Relaxed structures: W2SSe3

A uniaxial stress strained W2SSe3 along [1-100]. Positive strain is tensile. The atoms and the rest of the lattice relaxed, so that the only stress is the imposed one.

W2SSe3 (P3m1), +0.5% uniaxial strain along [1-100], relaxed in PBE+D3(BJ) (GPAW):
{"group": "Cm", "cell": {"a": 5.645, "b": 3.242, "c": 12.6, "beta": 90.0}, "sites": [["S", "2a", 0.1662, 0.5, 0.3784], ["Se", "2a", 0.1662, 0.5, 0.1217], ["Se", "2a", 0.3338, 0, 0.613], ["Se", "2a", 0.3338, 0, 0.8821], ["W", "2a", 0.1668, 0.5, 0.7476], ["W", "2a", 0.3332, 0, 0.2571]]}

W2SSe3 (P3m1), +1% uniaxial strain along [1-100], relaxed in PBE+D3(BJ) (GPAW):
{"group": "Cm", "cell": {"a": 5.673, "b": 3.24, "c": 12.59, "beta": 90.0}, "sites": [["S", "2a", 0.1657, 0.5, 0.3783], ["Se", "2a", 0.1658, 0.5, 0.1218], ["Se", "2a", 0.3343, 0, 0.6131], ["Se", "2a", 0.3343, 0, 0.882], ["W", "2a", 0.1668, 0.5, 0.7476], ["W", "2a", 0.3331, 0, 0.2571]]}

W2SSe3 (P3m1), +1% uniaxial strain along [1-100], other dimensions held, relaxed in PBE+D3(BJ) (GPAW):
{"group": "Cm", "cell": {"a": 5.673, "b": 3.243, "c": 12.611, "beta": 90.0}, "sites": [["S", "2a", 0.1658, 0.5, 0.6219], ["Se", "2a", 0.1659, 0.5, 0.878], ["Se", "2a", 0.3342, 0, 0.3866], ["Se", "2a", 0.3342, 0, 0.1183], ["W", "2a", 0.1668, 0.5, 0.2524], ["W", "2a", 0.3331, 0, 0.7429]]}
